Computed properties of Nb5Mo4 (I4/mmm)

The starting structure is a calculated one from the Alexandria database (agm003292408).

Structure relaxed by r2SCAN in our DFT code. Relaxed separately: PBEsol (our DFT code) and the machine-learned potential SevenNet-l3i5.

Computing times, on virtual CPUs of a shared AMD EPYC server
Method | k-points | One run
r2SCAN (our DFT code) | 11×11×11 | 1.7 min on 1 CPU
r2SCAN (VASP) | 11×11×11 | not given
PBEsol (our DFT code) | 11×11×11 | 64 s on 1 CPU
r2SCAN (our DFT code, second run) | 11×11×11 | 61 s on 1 CPU
HSE06 (our DFT code) | 10×10×10 | 58 s on 16 CPUs
HSEsol (our DFT code) | 10×10×10 | 58 s on 16 CPUs
SevenNet-l3i5 | n/a | under 1 s on 1 CPU
One run is the wall time to compute the 9-atom cell from scratch, at fixed geometry with those k-points, plus any analysis of its bands, orbitals and charges, which differs between methods.

The density of states is a broadened average over interpolated bands, and can be 20% or more from the value at the Fermi level itself.

Tetragonal, I4/mmm (No. 139), with a = 9.709 Å, c = 3.216 Å
Nb 2a (0, 0, 0), 8i (0, 0.327, 0)
Mo 8h (0.331, 0.331, 0)

Property | r2SCAN | PBEsol | SevenNet-l3i5
Formation energy (eV/atom) | −0.114 | −0.110 | −0.099
Volume per atom (Å³) | 16.84 | 16.43 | 17.12
Bulk modulus (GPa) | n/a | 224 | 207
Density of states at E_F (states/eV per atom) | 0.64 | 0.63 | n/a
Shear modulus (GPa) | n/a | 88 | 30
Debye temperature from elasticity (K) | n/a | 400 | 239
Highest phonon at Γ (cm⁻¹) | n/a | 245 | 203

It has no band gap in r2SCAN, and the states at the Fermi level are mainly Nb d and Mo d. It has none in HSE06 or HSEsol either.

At 0 K, PBEsol finds no imaginary vibration at the zone centre.